Relaxed structures: Ga2Al2N3P

One point defect at a time was put into Ga2Al2N3P: N vacancy (site 3 of 3); N-on-P antisite. The perfect cell has 32 atoms. Its lattice was held, and the atoms relaxed.

A neutral N vacancy (site 3 of 3) in Ga2Al2N3P (Cm), 32-atom cell, relaxed in PBE (VASP):
31
Lattice="-2.7853 3.3559 5.0875 2.7853 3.3559 -5.0875 -9.8021 -3.3559 -5.0645" pbc="T T T"
Ga -5.499 -0.021 -7.089
Ga -2.631 1.678 -6.639
N -7.172 -0.016 -5.772
Al -7.157 1.678 -4.881
Al -7.098 -1.678 -4.756
Al -0.776 3.34 -4.788
Al -9.829 1.678 -4.394
Al -9.974 -1.678 -4.259
Al -3.713 0.04 -4.244
Al -3.713 3.316 -4.244
P 1.3 3.297 -3.8
P -5.181 1.678 -3.722
N -2.06 3.332 -3.291
N -8.347 -1.678 -3.247
Ga -1.975 1.678 -2.059
Ga -2.001 5.034 -2.105
Ga -8.284 0.021 -2.002
Ga 0.842 3.34 -1.614
Ga -5.445 1.678 -1.498
N -0.178 5.034 -1.226
N -0.153 1.678 -1.1
N -6.406 -0.025 -1.032
N -6.406 3.381 -1.032
N -9.958 0.016 -0.684
N -3.6 1.678 -0.683
N -3.592 5.034 -0.716
Al -3.562 3.372 0.299
P -7.839 1.678 1.333
P -1.485 3.415 1.288
N -4.845 3.38 1.797
Ga -1.944 3.372 3.473

A neutral N-on-P antisite in Ga2Al2N3P (Cm), 32-atom cell, relaxed in PBE (VASP):
32
Lattice="-2.7853 3.3559 5.0875 2.7853 3.3559 -5.0875 -9.8021 -3.3559 -5.0645" pbc="T T T"
Ga -5.482 0.01 -7.162
Ga -2.668 1.678 -6.657
Ga -8.884 0.034 -6.611
N -0.855 1.678 -5.796
N -7.034 0.035 -5.731
Al -7.071 -1.678 -4.764
Al -0.857 3.356 -4.797
Al -6.792 1.678 -4.633
Al -10.01 -1.678 -4.271
Al -9.922 1.678 -4.284
Al -3.877 0.179 -4.247
Al -3.877 3.177 -4.247
N -5.007 1.678 -3.765
P 1.22 3.331 -3.77
N -8.365 -1.678 -3.292
N -8.249 1.678 -3.281
N -2.156 3.309 -3.313
Ga -8.267 -0.01 -2.074
Ga -1.952 1.678 -2.076
Ga -2.05 5.034 -2.11
Ga -5.419 1.678 -1.724
Ga -11.67 -0.034 -1.524
N -6.457 -0.01 -1.083
N -0.092 1.678 -1.091
N -6.457 3.366 -1.083
N -0.149 5.034 -1.114
N -3.655 1.678 -0.758
N -9.82 -0.035 -0.643
Al -3.643 3.356 0.29
P -7.828 1.678 1.335
P -1.566 3.381 1.317
N -4.941 3.403 1.775
